Relaxed structures: Sr4Ag

Films of Sr4Ag with (001) faces were cut to different thicknesses. Each has the bulk's composition, and bare surfaces. The in-plane lattice was held at the bulk's, and all atoms relaxed.

Sr4Ag (I4/m), relaxed in r2SCAN+D3(BJ):
{"group": "I4/m", "cell": {"a": 10.437, "c": 4.018}, "sites": [["Ag", "2a", 0, 0, 0], ["Sr", "8h", 0.0648, 0.7448, 0.5]]}

The (001) surface of Sr4Ag (I4/m), 4.0 Å film, relaxed in r2SCAN:
10
Lattice="10.5345 0 0 0 10.5345 0 0 0 15.0133" pbc="T T F"
Sr 2.979 0.907 6.286
Sr 9.627 2.979 6.286
Sr 0.907 7.555 6.286
Sr 7.555 9.627 6.286
Ag 0 0 7.132
Ag 5.267 5.267 7.881
Sr 6.174 2.288 8.727
Sr 2.288 4.36 8.727
Sr 8.247 6.174 8.727
Sr 4.36 8.247 8.727

The (001) surface of Sr4Ag (I4/m), 4.0 Å film, relaxed in PBEsol:
10
Lattice="10.2091 0 0 0 10.2091 0 0 0 15.0133" pbc="T T F"
Sr 2.896 0.915 6.285
Sr 9.294 2.896 6.285
Sr 0.915 7.313 6.285
Sr 7.313 9.294 6.285
Ag 0 0 7.272
Ag 5.105 5.105 7.741
Sr 6.02 2.208 8.728
Sr 2.208 4.19 8.728
Sr 8.001 6.02 8.728
Sr 4.19 8.001 8.728

The (001) surface of Sr4Ag (I4/m), 4.0 Å film, relaxed in r2SCAN+D3(BJ):
10
Lattice="10.4362 0 0 0 10.4362 0 0 0 15.0133" pbc="T T F"
Sr 2.977 0.926 6.257
Sr 9.51 2.977 6.257
Sr 0.926 7.459 6.257
Sr 7.459 9.51 6.257
Ag 0 0 7.125
Ag 5.218 5.218 7.888
Sr 6.144 2.241 8.756
Sr 2.241 4.292 8.756
Sr 8.195 6.144 8.756
Sr 4.292 8.195 8.756

The (001) surface of Sr4Ag (I4/m), 6.0 Å film, relaxed in r2SCAN:
15
Lattice="10.5345 0 0 0 10.5345 0 0 0 17.0266" pbc="T T F"
Sr 2.779 0.766 6.499
Sr 9.768 2.779 6.499
Sr 0.766 7.755 6.499
Sr 7.755 9.768 6.499
Ag 5.267 5.267 7.04
Ag 0 0 8.513
Sr 6.037 2.477 8.513
Sr 2.477 4.497 8.513
Sr 8.057 6.037 8.513
Sr 4.497 8.057 8.513
Ag 5.267 5.267 9.986
Sr 2.779 0.766 10.527
Sr 9.768 2.779 10.527
Sr 0.766 7.755 10.527
Sr 7.755 9.768 10.527

The (001) surface of Sr4Ag (I4/m), 6.0 Å film, relaxed in PBEsol:
15
Lattice="10.2091 0 0 0 10.2091 0 0 0 17.0266" pbc="T T F"
Sr 2.723 0.78 6.51
Sr 9.429 2.723 6.51
Sr 0.78 7.486 6.51
Sr 7.486 9.429 6.51
Ag 5.105 5.105 7.028
Ag 0 0 8.513
Sr 5.866 2.381 8.513
Sr 2.381 4.343 8.513
Sr 7.828 5.866 8.513
Sr 4.343 7.828 8.513
Ag 5.105 5.105 9.999
Sr 2.723 0.78 10.517
Sr 9.429 2.723 10.517
Sr 0.78 7.486 10.517
Sr 7.486 9.429 10.517

The (001) surface of Sr4Ag (I4/m), 6.0 Å film, relaxed in r2SCAN+D3(BJ):
15
Lattice="10.4362 0 0 0 10.4362 0 0 0 17.0266" pbc="T T F"
Sr 2.77 0.773 6.48
Sr 9.663 2.77 6.48
Sr 0.773 7.666 6.48
Sr 7.666 9.663 6.48
Ag 5.218 5.218 7.026
Ag 0 0 8.513
Sr 5.987 2.445 8.513
Sr 2.445 4.449 8.513
Sr 7.991 5.987 8.513
Sr 4.449 7.991 8.513
Ag 5.218 5.218 10.001
Sr 2.77 0.773 10.547
Sr 9.663 2.77 10.547
Sr 0.773 7.666 10.547
Sr 7.666 9.663 10.547

The (001) surface of Sr4Ag (I4/m), 8.1 Å film, relaxed in r2SCAN+D3(BJ):
20
Lattice="10.4362 0 0 0 10.4362 0 0 0 19.0399" pbc="T T F"
Sr 2.834 0.767 6.416
Sr 9.67 2.834 6.416
Sr 0.767 7.602 6.416
Sr 7.602 9.67 6.416
Ag 5.218 5.218 6.932
Ag 0 0 8.189
Sr 5.931 2.543 8.611
Sr 2.543 4.506 8.611
Sr 7.894 5.931 8.611
Sr 4.506 7.894 8.611
Sr 2.676 0.712 10.429
Sr 9.724 2.676 10.429
Sr 0.712 7.761 10.429
Sr 7.761 9.724 10.429
Ag 5.218 5.218 10.851
Ag 0 0 12.108
Sr 5.985 2.384 12.624
Sr 2.384 4.452 12.624
Sr 8.052 5.985 12.624
Sr 4.452 8.052 12.624
